Relaxed structures: PtCu2Al

A uniaxial stress strained PtCu2Al along [100]. Positive strain is tensile. Indices refer to the conventional cell of the ordered crystal (C2/m). The atoms and the rest of the lattice relaxed, so that the only stress is the imposed one.

PtCu2Al (C2/m), -2% uniaxial strain along [100], relaxed in PBE (GPAW):
{"group": "C2/m", "cell": {"a": 9.008, "b": 2.799, "c": 4.415, "beta": 103.95}, "sites": [["Al", "2a", 0, 0, 0], ["Cu", "4i", 0.2448, 0.5, 0.2438], ["Pt", "2d", 0, 0.5, 0.5]]}

PtCu2Al (C2/m), -1% uniaxial strain along [100], relaxed in PBE (GPAW):
{"group": "C2/m", "cell": {"a": 9.1, "b": 2.799, "c": 4.398, "beta": 104.69}, "sites": [["Al", "2a", 0, 0, 0], ["Cu", "4i", 0.2443, 0.5, 0.2442], ["Pt", "2d", 0, 0.5, 0.5]]}

PtCu2Al (C2/m), +1% uniaxial strain along [100], relaxed in PBE (GPAW):
{"group": "C2/m", "cell": {"a": 9.284, "b": 2.804, "c": 4.364, "beta": 106.54}, "sites": [["Al", "2a", 0, 0, 0], ["Cu", "4i", 0.2434, 0.5, 0.2446], ["Pt", "2d", 0, 0.5, 0.5]]}

PtCu2Al (C2/m), +2% uniaxial strain along [100], relaxed in PBE (GPAW):
{"group": "C2/m", "cell": {"a": 9.376, "b": 2.808, "c": 4.348, "beta": 107.6}, "sites": [["Al", "2a", 0, 0, 0], ["Cu", "4i", 0.2429, 0.5, 0.2446], ["Pt", "2d", 0, 0.5, 0.5]]}

PtCu2Al (C2/m), +2% uniaxial strain along [100], other dimensions held, relaxed in PBE (GPAW):
{"group": "C2/m", "cell": {"a": 9.375, "b": 2.801, "c": 4.386, "beta": 105.89}, "sites": [["Al", "2a", 0, 0, 0], ["Cu", "4i", 0.244, 0.5, 0.2455], ["Pt", "2d", 0, 0.5, 0.5]]}
